Relaxed structures: Ni

In pure Ni, every Ni atom was replaced by Fe, Cu or Pd. Each began in the structure of Ni, and the atoms and the lattice relaxed within its symmetry.

Ni (P63/mmc), spin-polarized, relaxed in PBE (VASP):
{"group": "P6_3/mmc", "cell": {"a": 2.483, "c": 4.088}, "sites": [["Ni", "2c", "1/3", "2/3", 0.25]]}

Fe (P63/mmc), not the ground state, relaxed in PBE (VASP) (doubtful):
{"group": "P6_3/mmc", "cell": {"a": 2.459, "c": 3.885}, "sites": [["Fe", "2c", "1/3", "2/3", 0.25]]}

Cu (P63/mmc), relaxed in PBE (VASP):
{"group": "P6_3/mmc", "cell": {"a": 2.571, "c": 4.195}, "sites": [["Cu", "2c", "1/3", "2/3", 0.25]]}

Pd (P63/mmc), relaxed in PBE (VASP):
{"group": "P6_3/mmc", "cell": {"a": 2.766, "c": 4.641}, "sites": [["Pd", "2c", "1/3", "2/3", 0.25]]}
